Relaxed structures: SrTiO2Se

Hydrostatic pressure was applied to SrTiO2Se. The atoms and the lattice relaxed at each pressure.

SrTiO2Se (Pmm2), unstable to distortion according to a learned potential, relaxed in LDA:
{"group": "Pmm2", "cell": {"a": 3.804, "b": 4.805, "c": 4.562}, "sites": [["O", "1b", 0, 0.5, 0.5836], ["O", "1d", 0.5, 0.5, 0.0059], ["Se", "1c", 0.5, 0, 0.4824], ["Sr", "1a", 0, 0, 0.9893], ["Ti", "1d", 0.5, 0.5, 0.629]]}

SrTiO2Se (Pmm2), at 2.5 GPa, relaxed in LDA:
{"group": "Pmm2", "cell": {"a": 3.808, "b": 4.772, "c": 4.425}, "sites": [["O", "1b", 0, 0.5, 0.5824], ["O", "1d", 0.5, 0.5, 0.0149], ["Se", "1c", 0.5, 0, 0.4803], ["Sr", "1a", 0, 0, 0.9873], ["Ti", "1d", 0.5, 0.5, 0.6252]]}

SrTiO2Se (Pmm2), at 5 GPa, relaxed in LDA:
{"group": "Pmm2", "cell": {"a": 3.814, "b": 4.744, "c": 4.306}, "sites": [["O", "1b", 0, 0.5, 0.5818], ["O", "1d", 0.5, 0.5, 0.0232], ["Se", "1c", 0.5, 0, 0.4786], ["Sr", "1a", 0, 0, 0.9855], ["Ti", "1d", 0.5, 0.5, 0.6211]]}

SrTiO2Se (Pmm2), at 7.5 GPa, relaxed in LDA:
{"group": "Pmm2", "cell": {"a": 3.82, "b": 4.717, "c": 4.21}, "sites": [["O", "1b", 0, 0.5, 0.582], ["O", "1d", 0.5, 0.5, 0.0304], ["Se", "1c", 0.5, 0, 0.4768], ["Sr", "1a", 0, 0, 0.9837], ["Ti", "1d", 0.5, 0.5, 0.6173]]}
